Relaxed structures: Ir6Zn5Ge

Films of Ir6Zn5Ge with (010) faces were cut to different thicknesses. Each has the bulk's composition, and bare surfaces. Indices refer to the conventional cell of the ordered crystal (Cmmm). The in-plane lattice was held at the bulk's, and all atoms relaxed.

Ir6Zn5Ge (Cmmm), relaxed in PBEsol:
{"group": "Cmmm", "cell": {"a": 4.236, "b": 12.711, "c": 5.989}, "sites": [["Ge", "2c", 0, 0.5, 0.5], ["Ir", "4k", 0, 0, 0.2571], ["Ir", "8n", 0, 0.3369, 0.2509], ["Zn", "2b", 0, 0.5, 0], ["Zn", "4i", 0, 0.1672, 0], ["Zn", "4j", 0, 0.1723, 0.5]]}

The (010) surface of Ir6Zn5Ge (Cmmm), 6.4 Å film, relaxed in r2SCAN:
12
Lattice="6.0089 0 0 0 4.2496 0 0 0 17.377" pbc="T T F"
Zn 3.004 2.125 6.351
Zn 0 2.125 6.481
Ir 1.535 0 6.708
Ir 4.474 0 6.708
Zn 0 0 8.689
Ge 3.004 0 8.689
Ir 1.535 2.125 8.689
Ir 4.474 2.125 8.689
Ir 1.535 0 10.669
Ir 4.474 0 10.669
Zn 0 2.125 10.896
Zn 3.004 2.125 11.026

The (010) surface of Ir6Zn5Ge (Cmmm), 6.4 Å film, relaxed in PBEsol:
12
Lattice="5.9888 0 0 0 4.2357 0 0 0 17.377" pbc="T T F"
Zn 2.994 2.118 6.351
Zn 0 2.118 6.474
Ir 1.526 0 6.714
Ir 4.462 0 6.714
Zn 0 0 8.689
Ge 2.994 0 8.689
Ir 1.529 2.118 8.689
Ir 4.46 2.118 8.689
Ir 1.526 0 10.663
Ir 4.462 0 10.663
Zn 0 2.118 10.903
Zn 2.994 2.118 11.026

The (010) surface of Ir6Zn5Ge (Cmmm), 12.7 Å film, relaxed in r2SCAN:
24
Lattice="6.0089 0 0 0 4.2496 0 0 0 23.7318" pbc="T T F"
Zn 3.004 2.125 6.328
Zn 0 2.125 6.462
Ir 1.535 0 6.706
Ir 4.474 0 6.706
Zn 0 0 8.718
Ge 3.004 0 8.727
Ir 1.544 2.125 8.666
Ir 4.465 2.125 8.666
Ir 1.51 0 10.776
Ir 4.499 0 10.776
Zn 0 2.125 10.785
Zn 3.004 2.125 10.856
Zn 0 0 12.946
Zn 3.004 0 12.876
Ir 1.51 2.125 12.956
Ir 4.499 2.125 12.956
Zn 0 2.125 15.014
Ge 3.004 2.125 15.005
Ir 1.544 0 15.066
Ir 4.465 0 15.066
Ir 1.535 2.125 17.026
Ir 4.474 2.125 17.026
Zn 0 0 17.27
Zn 3.004 0 17.403

The (010) surface of Ir6Zn5Ge (Cmmm), 12.7 Å film, relaxed in PBEsol:
24
Lattice="5.9888 0 0 0 4.2357 0 0 0 23.7318" pbc="T T F"
Zn 2.994 2.118 6.336
Zn 0 2.118 6.458
Ir 1.527 0 6.726
Ir 4.462 0 6.726
Zn 0 0 8.735
Ge 2.994 0 8.744
Ir 1.537 2.118 8.669
Ir 4.452 2.118 8.669
Ir 1.503 0 10.791
Ir 4.486 0 10.791
Zn 0 2.118 10.779
Zn 2.994 2.118 10.847
Zn 2.994 0 12.885
Ir 1.503 2.118 12.941
Ir 4.486 2.118 12.941
Zn 0 0 12.953
Zn 0 2.118 14.997
Ge 2.994 2.118 14.987
Ir 1.537 0 15.063
Ir 4.452 0 15.063
Ir 1.527 2.118 17.006
Ir 4.462 2.118 17.006
Zn 0 0 17.274
Zn 2.994 0 17.396

The (010) surface of Ir6Zn5Ge (Cmmm), 19.1 Å film, relaxed in r2SCAN:
36
Lattice="6.0089 0 0 0 4.2496 0 0 0 30.0865" pbc="T T F"
Zn 3.004 2.125 6.33
Zn 0 2.125 6.461
Ir 1.535 0 6.691
Ir 4.474 0 6.691
Zn 0 0 8.699
Ge 3.004 0 8.707
Ir 1.541 2.125 8.663
Ir 4.468 2.125 8.663
Ir 1.511 0 10.752
Ir 4.498 0 10.752
Zn 0 2.125 10.791
Zn 3.004 2.125 10.86
Zn 0 0 12.92
Zn 3.004 0 12.85
Ir 1.508 2.125 12.958
Ir 4.501 2.125 12.958
Ir 1.549 0 15.043
Ir 4.46 0 15.043
Zn 0 2.125 15.043
Ge 3.004 2.125 15.043
Ir 1.508 2.125 17.128
Ir 4.501 2.125 17.128
Zn 0 0 17.166
Zn 3.004 0 17.236
Zn 3.004 2.125 19.226
Ir 1.511 0 19.334
Ir 4.498 0 19.334
Zn 0 2.125 19.296
Zn 0 0 21.388
Ge 3.004 0 21.38
Ir 1.541 2.125 21.424
Ir 4.468 2.125 21.424
Ir 1.535 0 23.395
Ir 4.474 0 23.395
Zn 0 2.125 23.626
Zn 3.004 2.125 23.756

The (010) surface of Ir6Zn5Ge (Cmmm), 19.1 Å film, relaxed in PBEsol:
36
Lattice="5.9888 0 0 0 4.2357 0 0 0 30.0865" pbc="T T F"
Zn 2.994 2.118 6.349
Zn 0 2.118 6.468
Ir 1.527 0 6.721
Ir 4.462 0 6.721
Zn 0 0 8.724
Ge 2.994 0 8.733
Ir 1.534 2.118 8.679
Ir 4.455 2.118 8.679
Ir 1.504 0 10.774
Ir 4.485 0 10.774
Zn 0 2.118 10.799
Zn 2.994 2.118 10.866
Zn 0 0 12.93
Zn 2.994 0 12.864
Ir 1.501 2.118 12.96
Ir 4.488 2.118 12.96
Ir 1.542 0 15.043
Ir 4.447 0 15.043
Zn 0 2.118 15.043
Ge 2.994 2.118 15.043
Ir 1.501 2.118 17.126
Ir 4.488 2.118 17.126
Zn 0 0 17.156
Zn 2.994 0 17.222
Zn 2.994 2.118 19.221
Ir 1.504 0 19.312
Ir 4.485 0 19.312
Zn 0 2.118 19.288
Zn 0 0 21.363
Ge 2.994 0 21.354
Ir 1.534 2.118 21.408
Ir 4.455 2.118 21.408
Ir 1.527 0 23.365
Ir 4.462 0 23.365
Zn 0 2.118 23.618
Zn 2.994 2.118 23.738
